Relaxed structures: BaCo2As2

In BaCo2As2, the spins of the Co atoms were started parallel, alternating in sign from one plane of Co to the next, or absent. Indices refer to the conventional cell of the ordered crystal (I4/mmm). The atoms, the lattice and the sizes of the moments relaxed in each state.

BaCo2As2 (I4/mmm), spins ferromagnetic, relaxed in PBE (VASP):
{"group": "I4/mmm", "cell": {"a": 3.972, "c": 12.582}, "sites": [["As", "4e", 0, 0, 0.3468], ["Ba", "2a", 0, 0, 0], ["Co", "4d", 0, 0.5, 0.25]]}

BaCo2As2 (I4/mmm), spins alternating (001) planes, relaxed in PBE (VASP):
{"group": "I4/mmm", "cell": {"a": 3.969, "c": 12.602}, "sites": [["As", "4e", 0, 0, 0.3468], ["Ba", "2a", 0, 0, 0], ["Co", "4d", 0, 0.5, 0.25]]}

BaCo2As2 (I4/mmm), spins alternating (100) planes, relaxed in PBE (VASP):
{"group": "I4/mmm", "cell": {"a": 3.901, "c": 12.9}, "sites": [["As", "4e", 0, 0, 0.3489], ["Ba", "2a", 0, 0, 0], ["Co", "4d", 0, 0.5, 0.25]]}

BaCo2As2 (started in I4/mmm), spins alternating (110) planes, relaxed in PBE (VASP):
{"group": "Fmmm", "cell": {"a": 5.505, "b": 5.614, "c": 12.782}, "sites": [["As", "8i", 0, 0, 0.3482], ["Ba", "4a", 0, 0, 0], ["Co", "8f", 0.25, 0.25, 0.25]]}

BaCo2As2 (I4/mmm), no spin, relaxed in PBE (VASP):
{"group": "I4/mmm", "cell": {"a": 3.898, "c": 12.927}, "sites": [["As", "4e", 0, 0, 0.349], ["Ba", "2a", 0, 0, 0], ["Co", "4d", 0, 0.5, 0.25]]}
